Relaxed structures: ZrCo2P2

In ZrCo2P2, every P atom was replaced by As or Sb. Each began in the structure of ZrCo2P2, and the atoms and the lattice relaxed within its symmetry.

ZrCo2P2 (I4/mmm), spin-polarized, relaxed in r2SCAN (our DFT code):
{"group": "I4/mmm", "cell": {"a": 3.695, "c": 9.266}, "sites": [["Co", "4d", 0, 0.5, 0.25], ["P", "4e", 0, 0, 0.3771], ["Zr", "2a", 0, 0, 0]]}

ZrCo2P2 (I4/mmm), spin-polarized, relaxed in SOGGA (VASP):
{"group": "I4/mmm", "cell": {"a": 3.646, "c": 9.258}, "sites": [["Co", "4d", 0, 0.5, 0.25], ["P", "4e", 0, 0, 0.3786], ["Zr", "2a", 0, 0, 0]]}

ZrCo2P2 (I4/mmm), spin-polarized, relaxed in BLYP (VASP):
{"group": "I4/mmm", "cell": {"a": 3.774, "c": 9.511}, "sites": [["Co", "4d", 0, 0.5, 0.25], ["P", "4e", 0, 0, 0.3772], ["Zr", "2a", 0, 0, 0]]}

ZrCo2P2 (I4/mmm), spin-polarized, relaxed in r2SCAN+rVV10 (our DFT code):
{"group": "I4/mmm", "cell": {"a": 3.686, "c": 9.249}, "sites": [["Co", "4d", 0, 0.5, 0.25], ["P", "4e", 0, 0, 0.3773], ["Zr", "2a", 0, 0, 0]]}

ZrCo2P2 (I4/mmm), spin-polarized, relaxed in HSE12 (our DFT code):
{"group": "I4/mmm", "cell": {"a": 3.711, "c": 9.078}, "sites": [["Co", "4d", 0, 0.5, 0.25], ["P", "4e", 0, 0, 0.3761], ["Zr", "2a", 0, 0, 0]]}

ZrCo2P2 (I4/mmm), spin-polarized, relaxed in HSE06 (our DFT code):
{"group": "I4/mmm", "cell": {"a": 3.707, "c": 9.129}, "sites": [["Co", "4d", 0, 0.5, 0.25], ["P", "4e", 0, 0, 0.3762], ["Zr", "2a", 0, 0, 0]]}

ZrCo2As2 (I4/mmm), spin-polarized, relaxed in PBEsol (our DFT code):
{"group": "I4/mmm", "cell": {"a": 3.792, "c": 9.896}, "sites": [["As", "4e", 0, 0, 0.375], ["Co", "4d", 0, 0.5, 0.25], ["Zr", "2a", 0, 0, 0]]}

ZrCo2As2 (I4/mmm), spin-polarized, relaxed in BLYP (VASP):
{"group": "I4/mmm", "cell": {"a": 3.896, "c": 10.401}, "sites": [["As", "4e", 0, 0, 0.3733], ["Co", "4d", 0, 0.5, 0.25], ["Zr", "2a", 0, 0, 0]]}

ZrCo2As2 (I4/mmm), spin-polarized, relaxed in r2SCAN+rVV10 (our DFT code):
{"group": "I4/mmm", "cell": {"a": 3.825, "c": 9.841}, "sites": [["As", "4e", 0, 0, 0.374], ["Co", "4d", 0, 0.5, 0.25], ["Zr", "2a", 0, 0, 0]]}

ZrCo2As2 (I4/mmm), spin-polarized, relaxed in HSE06 (our DFT code):
{"group": "I4/mmm", "cell": {"a": 3.858, "c": 9.659}, "sites": [["As", "4e", 0, 0, 0.3731], ["Co", "4d", 0, 0.5, 0.25], ["Zr", "2a", 0, 0, 0]]}

ZrCo2Sb2 (I4/mmm), spin-polarized, unstable to distortion according to a learned potential, relaxed in PBEsol (our DFT code):
{"group": "I4/mmm", "cell": {"a": 3.98, "c": 11.024}, "sites": [["Co", "4d", 0, 0.5, 0.25], ["Sb", "4e", 0, 0, 0.374], ["Zr", "2a", 0, 0, 0]]}

ZrCo2Sb2 (I4/mmm), spin-polarized, unstable to distortion according to a learned potential, relaxed in SOGGA (VASP):
{"group": "I4/mmm", "cell": {"a": 3.967, "c": 10.996}, "sites": [["Co", "4d", 0, 0.5, 0.25], ["Sb", "4e", 0, 0, 0.3739], ["Zr", "2a", 0, 0, 0]]}

ZrCo2Sb2 (I4/mmm), spin-polarized, unstable to distortion according to a learned potential, relaxed in BLYP (VASP):
{"group": "I4/mmm", "cell": {"a": 4.116, "c": 11.412}, "sites": [["Co", "4d", 0, 0.5, 0.25], ["Sb", "4e", 0, 0, 0.3726], ["Zr", "2a", 0, 0, 0]]}

ZrCo2Sb2 (I4/mmm), spin-polarized, unstable to distortion according to a learned potential, relaxed in r2SCAN+rVV10 (our DFT code):
{"group": "I4/mmm", "cell": {"a": 4.031, "c": 10.916}, "sites": [["Co", "4d", 0, 0.5, 0.25], ["Sb", "4e", 0, 0, 0.3726], ["Zr", "2a", 0, 0, 0]]}

ZrCo2Sb2 (I4/mmm), spin-polarized, unstable to distortion according to a learned potential, relaxed in HSE12 (our DFT code) (doubtful):
{"group": "I4/mmm", "cell": {"a": 3.965, "c": 11.789}, "sites": [["Co", "4d", 0, 0.5, 0.25], ["Sb", "4e", 0, 0, 0.3778], ["Zr", "2a", 0, 0, 0]]}

ZrCo2Sb2 (I4/mmm), spin-polarized, unstable to distortion according to a learned potential, relaxed in HSE06 (our DFT code):
{"group": "I4/mmm", "cell": {"a": 4.088, "c": 10.64}, "sites": [["Co", "4d", 0, 0.5, 0.25], ["Sb", "4e", 0, 0, 0.3708], ["Zr", "2a", 0, 0, 0]]}

ZrCo2As2 (I4/mmm), held on the lattice of ZrCo2P2, spin-polarized, relaxed in r2SCAN (our DFT code):
{"group": "I4/mmm", "cell": {"a": 3.695, "c": 9.266}, "sites": [["As", "4e", 0, 0, 0.3759], ["Co", "4d", 0, 0.5, 0.25], ["Zr", "2a", 0, 0, 0]]}

ZrCo2As2 (I4/mmm), held on the lattice of ZrCo2P2, spin-polarized, relaxed in PBEsol (our DFT code):
{"group": "I4/mmm", "cell": {"a": 3.659, "c": 9.28}, "sites": [["As", "4e", 0, 0, 0.3769], ["Co", "4d", 0, 0.5, 0.25], ["Zr", "2a", 0, 0, 0]]}

ZrCo2As2 (I4/mmm), held on the lattice of ZrCo2P2, spin-polarized, relaxed in BLYP (VASP):
{"group": "I4/mmm", "cell": {"a": 3.774, "c": 9.511}, "sites": [["As", "4e", 0, 0, 0.3758], ["Co", "4d", 0, 0.5, 0.25], ["Zr", "2a", 0, 0, 0]]}

ZrCo2As2 (I4/mmm), held on the lattice of ZrCo2P2, spin-polarized, relaxed in r2SCAN+rVV10 (our DFT code):
{"group": "I4/mmm", "cell": {"a": 3.686, "c": 9.249}, "sites": [["As", "4e", 0, 0, 0.3761], ["Co", "4d", 0, 0.5, 0.25], ["Zr", "2a", 0, 0, 0]]}

ZrCo2As2 (I4/mmm), held on the lattice of ZrCo2P2, spin-polarized, relaxed in HSE06 (our DFT code):
{"group": "I4/mmm", "cell": {"a": 3.707, "c": 9.129}, "sites": [["As", "4e", 0, 0, 0.3748], ["Co", "4d", 0, 0.5, 0.25], ["Zr", "2a", 0, 0, 0]]}
